Relaxed structures from a DFT study of W on Hf's site in HfO2 (P21/c)

They can include metastable forms, forms that only their symmetry keeps from distorting, and reference structures, such as a clean host or a free molecule. Many lattices were held, and may come from another functional.

A supercell with the defect (23 Hf, 48 O and 1 W atoms, charge +2), relaxed in r2SCAN:
72
Lattice="5.95 -5.1583 -5.2013 5.95 5.1583 -5.2013 9.3195 0 5.1823" pbc="T T T"
W 12.796 0.242 -8.896
O 11.31 1.26 -8.001
O 11.771 -1.272 -7.705
O 13.468 0.811 -7.077
O 8.466 0.879 -6.996
Hf 10.136 -0.249 -6.702
Hf 15.254 -0.205 -6.704
Hf 7.241 -2.771 -6.319
Hf 7.295 2.349 -6.29
O 8.963 -1.742 -5.963
O 14.079 -1.711 -6.037
O 8.979 3.456 -5.995
O 15.875 1.245 -5.326
O 10.779 1.273 -5.345
O 6.201 -1.251 -5.092
O 11.279 -1.249 -5.094
O 16.388 -1.244 -5.113
O 6.255 4.021 -4.976
O 8.011 1.722 -4.385
O 13.112 1.696 -4.438
O 7.946 -3.546 -4.328
Hf 14.807 -2.36 -4.141
Hf 9.766 -2.349 -4.099
Hf 9.728 2.765 -4.149
Hf 14.814 2.79 -4.121
Hf 6.84 0.213 -3.677
Hf 11.945 0.219 -3.691
Hf 17.025 0.21 -3.7
O 8.404 4.347 -3.457
O 8.535 -0.901 -3.406
O 13.652 -0.858 -3.418
O 18.728 -0.89 -3.382
O 10.326 -3.839 -2.718
O 5.275 1.347 -2.699
O 10.37 1.319 -2.732
O 15.473 1.322 -2.728
O 5.738 -1.35 -2.496
O 10.865 -1.336 -2.505
O 15.958 -1.328 -2.51
O 10.768 3.834 -2.525
O 12.646 -4.299 -1.814
O 7.575 0.846 -1.794
O 2.472 0.881 -1.777
O 12.676 0.878 -1.811
Hf 4.189 -0.199 -1.519
Hf 9.296 -0.215 -1.525
Hf 14.385 -0.196 -1.538
Hf 6.413 -2.76 -1.078
Hf 11.495 -2.79 -1.087
Hf 6.424 2.361 -1.088
Hf 11.499 2.366 -1.091
O 8.135 -1.743 -0.827
O 13.225 -1.722 -0.824
O 13.25 3.442 -0.802
O 15.069 -3.937 -0.082
O 4.824 1.256 -0.103
O 9.94 1.255 -0.125
O 15.038 1.284 -0.126
O 5.345 -1.253 0.1
O 10.423 -1.254 0.113
O 12.25 -3.454 0.787
O 7.14 1.722 0.79
O 12.235 1.721 0.796
Hf 13.928 -2.333 1.05
Hf 13.939 2.785 1.081
Hf 5.969 0.221 1.498
Hf 11.056 0.221 1.512
O 7.674 -0.873 1.782
O 12.768 -0.85 1.779
O 9.477 1.341 2.486
O 9.978 -1.324 2.738
Hf 8.405 -0.204 3.648

A supercell with the defect (47 Hf, 96 O and 1 W atoms, charge +2), relaxed in r2SCAN:
144
Lattice="-4.2297 10.3166 -5.1886 -4.2297 -10.3166 -5.1886 -6.8102 0 10.3962" pbc="T T T"
W -7.562 0.242 -8.874
O -9.041 1.268 -7.984
O -8.58 -1.262 -7.69
O -6.838 -4.306 -6.961
O -6.889 0.811 -7.049
Hf -10.223 -0.232 -6.687
Hf -7.991 -2.787 -6.253
Hf -8.001 2.394 -6.246
O -6.274 -1.715 -6.015
O -6.275 3.416 -6.006
O -4.421 -9.101 -5.253
O -4.477 -3.916 -5.297
O -4.492 1.244 -5.302
O -9.56 1.257 -5.332
O -4.463 6.442 -5.292
O -9.073 -1.253 -5.082
O -7.263 -3.429 -4.378
O -7.247 1.7 -4.403
O -7.257 6.888 -4.36
Hf -5.573 -7.495 -4.124
Hf -10.638 -2.366 -4.093
Hf -5.541 -2.372 -4.101
Hf -5.545 2.802 -4.099
Hf -5.557 7.95 -4.086
Hf -3.341 -4.951 -3.669
Hf -8.441 -4.937 -3.668
Hf -8.422 0.207 -3.673
Hf -3.346 0.215 -3.671
Hf -8.436 5.373 -3.656
Hf -3.346 5.379 -3.662
O -6.715 -6.003 -3.409
O -11.812 -0.858 -3.386
O -6.702 -0.86 -3.402
O -6.713 4.303 -3.4
O -10.002 -3.828 -2.684
O -4.897 -3.833 -2.696
O -9.991 1.323 -2.709
O -4.901 1.337 -2.698
O -4.905 6.522 -2.681
O -4.438 -6.517 -2.481
O -9.499 -1.328 -2.481
O -4.398 -1.331 -2.477
O -9.507 3.827 -2.47
O -4.41 3.844 -2.48
O -7.696 -4.294 -1.78
O -2.603 -4.312 -1.776
O -12.793 0.868 -1.753
O -7.688 0.86 -1.786
O -2.603 0.857 -1.78
O -7.699 6.019 -1.771
Hf -5.986 -5.365 -1.505
Hf -11.065 -0.207 -1.512
Hf -5.972 -0.217 -1.507
Hf -5.983 4.948 -1.5
Hf -8.854 -2.785 -1.071
Hf -3.761 -2.794 -1.068
Hf -8.853 2.359 -1.078
Hf -3.784 2.368 -1.077
Hf -8.873 7.52 -1.066
O -7.149 -6.869 -0.795
O -12.234 -1.713 -0.787
O -7.139 -1.718 -0.797
O -1.992 -1.738 -0.796
O -7.145 3.437 -0.799
O -2.034 3.418 -0.82
O -7.147 8.598 -0.797
O -10.447 -3.886 -0.086
O -5.323 -3.908 -0.1
O -5.334 1.249 -0.098
O -10.442 1.257 -0.096
O -10.431 6.403 -0.095
O -5.338 6.409 -0.093
O -9.937 -6.396 0.116
O -4.833 -6.415 0.117
O -4.829 -1.253 0.12
O -9.934 -1.244 0.121
O -9.941 3.905 0.131
O -4.839 3.905 0.115
O -8.128 -8.604 0.82
O -13.224 -3.404 0.848
O -8.124 -3.443 0.819
O -8.134 1.722 0.822
O -3.021 1.711 0.807
O -8.13 6.888 0.827
O -13.271 1.618 0.896
Hf -6.413 -7.526 1.087
Hf -11.486 -2.393 1.067
Hf -6.406 -2.364 1.093
Hf -11.45 2.811 1.113
Hf -6.408 2.792 1.091
Hf -9.284 -4.943 1.527
Hf -9.29 0.216 1.522
Hf -4.206 0.215 1.526
Hf -9.282 5.378 1.523
O -7.586 -6.037 1.816
O -7.589 -0.867 1.803
O -2.478 -0.864 1.806
O -12.81 -0.8 1.756
O -12.683 4.253 1.818
O -7.571 4.304 1.798
O -10.853 -3.834 2.497
O -5.779 -3.835 2.501
O -10.894 1.319 2.496
O -5.767 1.324 2.501
O -10.858 6.472 2.5
O -10.363 -6.495 2.712
O -10.461 -1.328 2.695
O -5.277 -1.326 2.721
O -10.359 3.821 2.712
O -5.27 3.828 2.711
O -10.375 8.981 2.76
O -8.566 -4.316 3.428
O -8.585 0.842 3.423
O -3.439 0.882 3.4
O -8.556 6.016 3.427
Hf -11.929 -5.364 3.683
Hf -6.848 -5.382 3.692
Hf -11.915 -0.207 3.72
Hf -6.848 -0.217 3.693
Hf -6.827 4.94 3.683
Hf -11.922 4.95 3.695
Hf -9.74 -7.93 4.087
Hf -9.727 -2.802 4.127
Hf -9.72 2.366 4.13
Hf -4.634 2.365 4.122
Hf -9.696 7.503 4.119
O -8.026 -6.907 4.44
O -8.018 -1.728 4.393
O -8.006 3.431 4.383
O -6.205 1.252 5.098
O -10.783 -6.427 5.317
O -5.717 -1.252 5.326
O -10.789 -1.248 5.312
O -10.801 3.923 5.315
O -10.728 9.181 5.426
O -8.99 -3.45 6.016
O -9.003 1.734 6.021
Hf -7.273 -2.374 6.286
Hf -7.277 2.798 6.271
Hf -5.065 0.213 6.724
O -8.433 -0.853 6.989
O -8.43 4.322 6.977
O -6.642 1.336 7.701
Hf -7.715 -0.206 8.859

A supercell with the defect (23 Hf, 48 O and 1 W atoms, charge +2), relaxed in HSE06:
72
Lattice="5.9533 -5.1465 -5.1997 5.9533 5.1465 -5.1997 9.3196 0 5.1751" pbc="T T T"
W 12.8 0.244 -8.895
O 11.326 1.252 -8.008
O 11.769 -1.267 -7.698
O 13.475 0.817 -7.091
O 8.482 0.889 -7.009
Hf 10.14 -0.252 -6.701
Hf 15.254 -0.204 -6.707
Hf 7.247 -2.765 -6.316
Hf 7.304 2.34 -6.288
O 14.075 -1.695 -6.022
O 8.976 3.46 -5.981
O 8.96 -1.728 -5.947
O 15.887 1.243 -5.33
O 10.792 1.272 -5.347
O 6.196 -1.251 -5.09
O 11.275 -1.248 -5.09
O 16.385 -1.244 -5.114
O 6.252 4.014 -4.962
O 13.126 1.678 -4.453
O 8.026 1.7 -4.401
O 7.955 -3.556 -4.336
Hf 9.729 2.76 -4.151
Hf 14.81 -2.355 -4.144
Hf 9.77 -2.344 -4.098
Hf 14.818 2.783 -4.123
Hf 6.846 0.212 -3.676
Hf 11.951 0.22 -3.69
Hf 17.033 0.208 -3.703
O 8.53 -0.914 -3.391
O 13.648 -0.869 -3.405
O 18.724 -0.904 -3.371
O 8.394 4.327 -3.444
O 10.338 -3.831 -2.721
O 5.286 1.339 -2.7
O 10.381 1.315 -2.734
O 15.488 1.316 -2.733
O 5.732 -1.348 -2.495
O 10.86 -1.331 -2.504
O 15.955 -1.324 -2.512
O 10.761 3.826 -2.525
O 12.66 -4.275 -1.831
O 2.483 0.891 -1.789
O 7.587 0.858 -1.81
O 12.689 0.891 -1.828
Hf 4.19 -0.2 -1.521
Hf 9.297 -0.215 -1.528
Hf 14.387 -0.195 -1.544
Hf 6.417 -2.754 -1.076
Hf 11.499 -2.784 -1.088
Hf 6.427 2.355 -1.087
Hf 11.504 2.361 -1.091
O 8.128 -1.725 -0.813
O 13.218 -1.704 -0.813
O 13.247 3.447 -0.791
O 15.085 -3.929 -0.085
O 4.833 1.254 -0.105
O 9.95 1.253 -0.129
O 15.05 1.284 -0.133
O 5.339 -1.253 0.1
O 10.417 -1.253 0.112
O 12.262 -3.461 0.767
O 7.15 1.704 0.774
O 12.247 1.703 0.778
Hf 13.928 -2.327 1.042
Hf 13.941 2.778 1.076
Hf 5.971 0.22 1.497
Hf 11.06 0.221 1.51
O 7.666 -0.885 1.794
O 12.761 -0.863 1.788
O 9.487 1.336 2.481
O 9.971 -1.32 2.737
Hf 8.403 -0.204 3.641

A supercell with the defect (23 Hf, 48 O and 1 W atoms, charge +2), relaxed in PBEsol:
72
Lattice="5.9388 -5.1564 -5.1834 5.9388 5.1564 -5.1834 9.2859 0 5.1461" pbc="T T T"
W 12.762 0.243 -8.863
O 11.278 1.271 -7.958
O 11.756 -1.268 -7.698
O 13.431 0.793 -7.046
O 8.437 0.86 -6.953
Hf 10.118 -0.251 -6.684
Hf 15.225 -0.212 -6.691
Hf 7.223 -2.779 -6.289
Hf 7.271 2.344 -6.264
O 8.954 -1.756 -5.964
O 14.053 -1.728 -6.04
O 8.968 3.436 -5.995
O 15.829 1.24 -5.308
O 10.749 1.267 -5.319
O 6.194 -1.253 -5.08
O 11.259 -1.248 -5.094
O 16.352 -1.243 -5.115
O 6.248 4.013 -4.98
O 7.981 1.742 -4.355
O 13.069 1.714 -4.415
O 7.927 -3.52 -4.305
Hf 14.775 -2.354 -4.137
Hf 9.745 -2.345 -4.093
Hf 9.709 2.768 -4.141
Hf 14.782 2.793 -4.12
Hf 6.817 0.218 -3.664
Hf 11.907 0.223 -3.686
Hf 16.972 0.216 -3.7
O 8.398 4.355 -3.464
O 8.523 -0.881 -3.417
O 18.688 -0.867 -3.408
O 13.625 -0.839 -3.434
O 10.294 -3.836 -2.708
O 10.336 1.321 -2.72
O 15.423 1.324 -2.723
O 5.257 1.353 -2.682
O 5.731 -1.346 -2.497
O 10.844 -1.338 -2.514
O 15.92 -1.331 -2.525
O 10.75 3.83 -2.533
O 12.604 -4.319 -1.801
O 7.545 0.827 -1.775
O 2.459 0.862 -1.755
O 12.63 0.854 -1.798
Hf 4.184 -0.204 -1.516
Hf 9.276 -0.222 -1.53
Hf 14.35 -0.205 -1.548
Hf 6.388 -2.765 -1.08
Hf 11.457 -2.795 -1.095
Hf 6.401 2.356 -1.088
Hf 11.461 2.358 -1.099
O 8.123 -1.764 -0.852
O 13.198 -1.746 -0.853
O 13.222 3.416 -0.835
O 15.02 -3.946 -0.08
O 4.806 1.253 -0.1
O 9.904 1.252 -0.126
O 14.987 1.274 -0.132
O 5.333 -1.251 0.086
O 10.398 -1.252 0.09
O 12.201 -3.433 0.788
O 7.11 1.74 0.795
O 12.188 1.741 0.795
Hf 13.889 -2.327 1.031
Hf 13.903 2.79 1.056
Hf 5.947 0.225 1.486
Hf 11.015 0.227 1.494
O 7.661 -0.854 1.746
O 12.739 -0.828 1.738
O 9.439 1.342 2.476
O 9.954 -1.327 2.7
Hf 8.383 -0.213 3.621
